Relaxed structures: GeSi2

A uniaxial stress strained GeSi2 along [100]. Positive strain is tensile. Indices refer to the conventional cell of the ordered crystal (C2/m). On the cubic axes of the simpler crystal in which Si and Ge aren't told apart, [100] is of the type <332>. The atoms and the rest of the lattice relaxed, so that the only stress is the imposed one.

GeSi2 (C2/m), relaxed in optB86b-vdW (VASP):
{"group": "C2/m", "cell": {"a": 13.0, "b": 3.93, "c": 5.543, "beta": 115.19}, "sites": [["Ge", "4i", 0.0865, 0, 0.457], ["Si", "4i", 0.0838, 0.5, 0.2001], ["Si", "4i", 0.2474, 0.5, 0.1177]]}

GeSi2 (C2/m), relaxed in TPSS (VASP):
{"group": "C2/m", "cell": {"a": 12.983, "b": 3.925, "c": 5.537, "beta": 115.19}, "sites": [["Ge", "4i", 0.0864, 0, 0.4569], ["Si", "4i", 0.0837, 0.5, 0.2002], ["Si", "4i", 0.2475, 0.5, 0.1179]]}

GeSi2 (C2/m), relaxed in LDA (CP2K):
{"group": "C2/m", "cell": {"a": 12.775, "b": 3.86, "c": 5.444, "beta": 115.2}, "sites": [["Ge", "4i", 0.0855, 0, 0.457], ["Si", "4i", 0.0836, 0.5, 0.2027], ["Si", "4i", 0.2483, 0.5, 0.1201]]}

GeSi2 (C2/m), +1.2% uniaxial strain along [100], relaxed in PBEsol (GPAW):
{"group": "C2/m", "cell": {"a": 12.984, "b": 3.902, "c": 5.505, "beta": 114.54}, "sites": [["Ge", "4i", 0.0856, 0, 0.7137], ["Si", "4i", 0.084, 0.5, 0.967], ["Si", "4i", 0.2476, 0.5, 0.3759]]}

GeSi2 (C2/m), +1.2% uniaxial strain along [100], relaxed in optB86b-vdW (VASP):
{"group": "C2/m", "cell": {"a": 13.061, "b": 3.925, "c": 5.539, "beta": 114.55}, "sites": [["Ge", "4i", 0.0862, 0, 0.715], ["Si", "4i", 0.084, 0.5, 0.9685], ["Si", "4i", 0.2471, 0.5, 0.3762]]}

GeSi2 (C2/m), +1.2% uniaxial strain along [100], relaxed in TPSS (VASP):
{"group": "C2/m", "cell": {"a": 13.045, "b": 3.92, "c": 5.533, "beta": 114.56}, "sites": [["Ge", "4i", 0.0861, 0, 0.7149], ["Si", "4i", 0.084, 0.5, 0.9683], ["Si", "4i", 0.2472, 0.5, 0.3762]]}

GeSi2 (C2/m), +2.4% uniaxial strain along [100], relaxed in PBEsol (GPAW):
{"group": "C2/m", "cell": {"a": 13.038, "b": 3.897, "c": 5.501, "beta": 113.82}, "sites": [["Ge", "4i", 0.0853, 0, 0.7128], ["Si", "4i", 0.0842, 0.5, 0.968], ["Si", "4i", 0.2473, 0.5, 0.375]]}

GeSi2 (C2/m), +2.4% uniaxial strain along [100], relaxed in optB86b-vdW (VASP):
{"group": "C2/m", "cell": {"a": 13.116, "b": 3.92, "c": 5.535, "beta": 113.84}, "sites": [["Ge", "4i", 0.0859, 0, 0.7141], ["Si", "4i", 0.0842, 0.5, 0.9695], ["Si", "4i", 0.2468, 0.5, 0.3753]]}

GeSi2 (C2/m), +2.4% uniaxial strain along [100], relaxed in TPSS (VASP):
{"group": "C2/m", "cell": {"a": 13.1, "b": 3.915, "c": 5.53, "beta": 113.86}, "sites": [["Ge", "4i", 0.0858, 0, 0.714], ["Si", "4i", 0.0842, 0.5, 0.9693], ["Si", "4i", 0.2469, 0.5, 0.3753]]}

GeSi2 (C2/m), +3.6% uniaxial strain along [100], relaxed in PBEsol (GPAW):
{"group": "C2/m", "cell": {"a": 13.095, "b": 3.893, "c": 5.497, "beta": 113.12}, "sites": [["Ge", "4i", 0.0851, 0, 0.7119], ["Si", "4i", 0.0844, 0.5, 0.9689], ["Si", "4i", 0.247, 0.5, 0.3741]]}

GeSi2 (C2/m), +3.6% uniaxial strain along [100], relaxed in optB86b-vdW (VASP):
{"group": "C2/m", "cell": {"a": 13.175, "b": 3.916, "c": 5.532, "beta": 113.15}, "sites": [["Ge", "4i", 0.0857, 0, 0.7133], ["Si", "4i", 0.0844, 0.5, 0.9704], ["Si", "4i", 0.2465, 0.5, 0.3745]]}

GeSi2 (C2/m), +3.6% uniaxial strain along [100], relaxed in TPSS (VASP):
{"group": "C2/m", "cell": {"a": 13.159, "b": 3.911, "c": 5.527, "beta": 113.16}, "sites": [["Ge", "4i", 0.0856, 0, 0.7133], ["Si", "4i", 0.0844, 0.5, 0.9702], ["Si", "4i", 0.2466, 0.5, 0.3746]]}

GeSi2 (C2/m), +3.6% uniaxial strain along [100], relaxed in LDA (CP2K):
{"group": "C2/m", "cell": {"a": 12.941, "b": 3.846, "c": 5.434, "beta": 113.11}, "sites": [["Ge", "4i", 0.0848, 0, 0.7115], ["Si", "4i", 0.0843, 0.5, 0.9675], ["Si", "4i", 0.2474, 0.5, 0.3738]]}

GeSi2 (C2/m), +3.6% uniaxial strain along [100], other dimensions held, relaxed in PBEsol (GPAW):
{"group": "C2/m", "cell": {"a": 13.124, "b": 3.908, "c": 5.546, "beta": 113.48}, "sites": [["Ge", "4i", 0.0852, 0, 0.7125], ["Si", "4i", 0.0843, 0.5, 0.9685], ["Si", "4i", 0.2471, 0.5, 0.3745]]}

GeSi2 (C2/m), +3.6% uniaxial strain along [100], other dimensions held, relaxed in optB86b-vdW (VASP):
{"group": "C2/m", "cell": {"a": 13.201, "b": 3.93, "c": 5.58, "beta": 113.49}, "sites": [["Ge", "4i", 0.0858, 0, 0.7138], ["Si", "4i", 0.0844, 0.5, 0.9701], ["Si", "4i", 0.2466, 0.5, 0.3749]]}

GeSi2 (C2/m), +3.6% uniaxial strain along [100], other dimensions held, relaxed in TPSS (VASP):
{"group": "C2/m", "cell": {"a": 13.184, "b": 3.925, "c": 5.573, "beta": 113.49}, "sites": [["Ge", "4i", 0.0857, 0, 0.7138], ["Si", "4i", 0.0843, 0.5, 0.9699], ["Si", "4i", 0.2467, 0.5, 0.3749]]}
